Crystal record: Ba4Ni6SO16 (Fmm2)

The starting structure is that of Sr4Al6SO16 (I-43m), with Al replaced by Ni, and Sr replaced by Ba.

Method
VASP relaxed the atoms and the lattice in PBE+U, with PBE PAW potentials (O, S, Ni_pv, Ba_sv_GW), a 520 eV cutoff, Gaussian smearing of 0.05 eV, U = 6.2 eV on Ni d and 3×3×3 k-points along the computed cell's own vectors. r2SCAN was run once at that geometry, with no U, from the same starting spins. The spins are collinear and spin–orbit coupling is left out, so no moment has an orbital part. An atom's moment is the part within a sphere round it, so the atoms' moments needn't add up to the cell's. In a test, such moments on V to Ni lay typically 0.2 to 0.4 μB from measured ordered moments. In a test, a search of spin orders like the one below ended with antiparallel spins for three in four known antiferromagnets, and with parallel ones for seven in eight ferromagnets.

Computing times, on virtual CPUs of a shared Intel Xeon server
Method | k-points | Work | Runs | Total CPU time
PBE+U (VASP) | 3×3×3 | 1 cell of 27 atoms, relaxed | 20 | 13 h
r2SCAN (VASP) | 3×3×3 | 1 cell of 27 atoms, fixed geometry | 1 | 1.8 h
A total includes any relaxation, mostly from another method's geometry, and further runs for band edges, spin states, other properties or references, whose cells and meshes can differ.

A machine-learned potential finds that the relaxed structure, once disturbed, distorts and gains about 7 meV per atom or more. The relaxed crystal lies within 0.1 Å of the higher symmetry I-43m. In a test of crystals so near a higher symmetry, about one in twenty had stopped over 1 meV per atom short of its minimum. The PBE+U formation energy is against the pure elements, each relaxed by the same method but with no U on Ni. It includes the fitted corrections of Wang et al. (2021) that the Materials Project uses: −0.687 eV for each O and −2.541 eV for each Ni. In a test on known compounds, such values lay typically 0.05 eV per atom from measured enthalpies, and over 0.18 in one case of ten. It doesn't show whether the crystal is stable against other compounds.

Structure
The crystal is orthorhombic (Fmm2). Its 27-atom cell in extended XYZ format, in Å:
27
Lattice="-4.8884 4.8884 4.9001 4.8884 -4.8884 4.9001 4.8976 4.8976 -4.9001" pbc="T T T"
O 5.257 -1.554 1.573
O -0.377 3.3 3.317
O 5.275 1.598 -1.584
O 1.584 1.584 4.548
O 1.563 4.53 1.573
O 1.598 5.275 -1.584
O 3.314 3.314 -0.352
O -1.554 5.257 1.573
O -1.551 1.551 5.265
O 3.3 -0.377 3.317
O 1.551 -1.551 5.265
O 4.033 4.033 4.019
O 4.024 -4.024 5.748
O -4.024 4.024 5.748
O 0.865 0.865 8.919
O 4.53 1.563 1.573
S 0 0 9.781
Ni 4.886 2.449 0.015
Ni 0.005 4.893 2.47
Ni 2.449 4.886 0.015
Ni 0.012 2.448 4.915
Ni 2.448 0.012 4.915
Ni 4.893 0.005 2.47
Ba 2.957 -2.957 2.972
Ba 2.987 2.987 -2.969
Ba -2.957 2.957 2.972
Ba 1.911 1.911 1.931

Spin moments in μB, in the same order of atoms:
PBE+U: −0.01 0.30 0.30 0.00 0.01 −0.30 0.00 0.01 0.00 −0.30 0.00 0.00 0.00 0.00 0.00 −0.01 0.00 2.01 2.04 −2.01 2.01 −2.01 −2.04 0.00 0.00 0.00 0.00
r2SCAN: −0.02 0.37 0.37 0.00 0.02 −0.37 0.00 0.02 0.00 −0.37 0.00 0.00 0.00 0.00 0.00 −0.02 0.00 1.74 1.81 −1.74 1.74 −1.74 −1.81 0.00 0.00 0.00 0.00

Results
Property | Method and value
Net spin moment of the 27-atom cell | PBE+U gives 0.00 μB, r2SCAN gives 0.00 μB
Formation energy | PBE+U gives −1.778 eV/atom
Volume | PBE+U gives 17.38 Å³ per atom

In PBE+U the state given has antiparallel spins that cancel, and a gap at the computed k-points. Its spins started with sizes of 1 μB on Ni. The crystal was first relaxed from a start with parallel spins, and two other patterns of signs were then tried at that geometry. The lower lay 134 meV per atom of Ni below the first state, so it was relaxed in its turn and is the one given. The first had parallel spins, with a net moment of 18.00 μB for this cell. An order that wasn't tried may lie lower. The relaxation kept the symmetry of the atoms and their starting spins. Any distortions of under 0.02 Å were then averaged out. The crystal started in the space group I-43m and ended in Fmm2. That change may belong to this one state at 0 K, and need not be seen in a sample.